Computed properties of Na4Zn4AsPSb2 (I4mm)

This crystal was modelled from Na2Zn2AsSb (P4mm; itself made from NaZnAs by substitution) by replacing 50% of the As by P in an ordered pattern.

VASP relaxed the cell in PBEsol, with PBE PAW potentials (Na_pv, P, Zn, As, Sb), a 450 eV cutoff, Gaussian smearing of 0.1 eV. A copy was also relaxed with the machine-learned potential SevenNet-l3i5.

Computing times, on virtual CPUs of a shared server
Method | k-points | One run
PBEsol (VASP) | 6×6×6 | 4.1 min on 1 CPU
SevenNet-l3i5 | n/a | under 1 s on 1 CPU
One run is the wall time to compute the 12-atom cell from scratch, at fixed geometry with those k-points, plus any analysis of its bands, orbitals and charges, which differs between methods.

The density of states is a broadened average over interpolated bands, and can be 20% or more from the value at the Fermi level itself. The orbitals' densities at the program's own Fermi level add up to more than the PBEsol density of states. Two such values in three are over 10% too low, and some by half. The formation energy's elemental references include orthorhombic P. A review of the runs doubts the band gap from PBEsol (VASP), as a threshold in the analysis may have set a very small gap to zero, or decided whether a gap counts as direct.

The crystal is tetragonal (I4mm). Its primitive cell in fractional coordinates:
a, b, c = 5.976, 5.976, 8.363 Å; α, β, γ = 110.94°, 110.94°, 90°
Na 0.17 0.17 0.34
Na 0.67 0.67 0.34
Na 0.3165 0.8165 0.633
Na 0.82 0.32 0.6401
Zn 0.7614 0.753 0.0144
Zn 0.253 0.2614 0.0144
Zn 0.253 0.753 0.0144
Zn 0.7614 0.2614 0.0144
P 0.105 0.605 0.21
As 0.6103 0.1103 0.2206
Sb 0.3896 0.3896 0.7793
Sb 0.8896 0.8896 0.7793

At 0 K, SevenNet-l3i5 finds no imaginary vibration in a supercell of 48 atoms.

Formation energy (eV/atom): PBEsol gives −0.318, SevenNet-l3i5 gives −0.356
Volume per atom (Å³): PBEsol gives 21.48, SevenNet-l3i5 gives 22.44
Bulk modulus (GPa): SevenNet-l3i5 gives 32
Density of states within 0.4 eV of E_F (states/eV per atom): PBEsol gives 0.07

It has no band gap in PBEsol, and the states at the Fermi level are mainly Sb p and Zn s.